Relaxed structures: Al3PAs2

The P and As atoms of Al3PAs2 were arranged in different patterns on the sites that they share. All patterns used one cell of 12 atoms with 6 of these sites, and the atoms and the lattice relaxed.

Al3PAs2 (Cm), relaxed in PBEsol (GPAW):
{"group": "Cm", "cell": {"a": 6.875, "b": 11.908, "c": 6.876, "beta": 109.46}, "sites": [["Al", "2a", 0.3271, 0, 0.0052], ["Al", "2a", 0.3328, 0.5, 0.5016], ["Al", "4b", 0.3301, 0.1665, 0.4925], ["Al", "4b", 0.3381, 0.3288, 0.0059], ["As", "2a", 0.2076, 0.5, 0.1244], ["As", "2a", 0.2086, 0, 0.6263], ["As", "4b", 0.2076, 0.3321, 0.6264], ["P", "4b", 0.2074, 0.1662, 0.1252]]}
